Relaxed structures: CdTe

A uniaxial stress strained CdTe along [0001]. Positive strain is tensile. The atoms and the rest of the lattice relaxed, so that the only stress is the imposed one.

CdTe (P63mc), -0.5% uniaxial strain along [0001], relaxed in PBE (VASP):
{"group": "P6_3mc", "cell": {"a": 4.682, "c": 7.628}, "sites": [["Cd", "2b", "1/3", "2/3", 0.9996], ["Te", "2b", "1/3", "2/3", 0.3754]]}

CdTe (P63mc), -1% uniaxial strain along [0001], relaxed in PBE (VASP):
{"group": "P6_3mc", "cell": {"a": 4.689, "c": 7.589}, "sites": [["Cd", "2b", "1/3", "2/3", 0.999], ["Te", "2b", "1/3", "2/3", 0.376]]}

CdTe (P63mc), -1.5% uniaxial strain along [0001], relaxed in PBE (VASP):
{"group": "P6_3mc", "cell": {"a": 4.695, "c": 7.551}, "sites": [["Cd", "2b", "1/3", "2/3", 0.9984], ["Te", "2b", "1/3", "2/3", 0.3766]]}

CdTe (P63mc), -1.5% uniaxial strain along [0001], other dimensions held, relaxed in PBE (VASP):
{"group": "P6_3mc", "cell": {"a": 4.675, "c": 7.551}, "sites": [["Cd", "2b", "1/3", "2/3", 0.9988], ["Te", "2b", "1/3", "2/3", 0.3762]]}
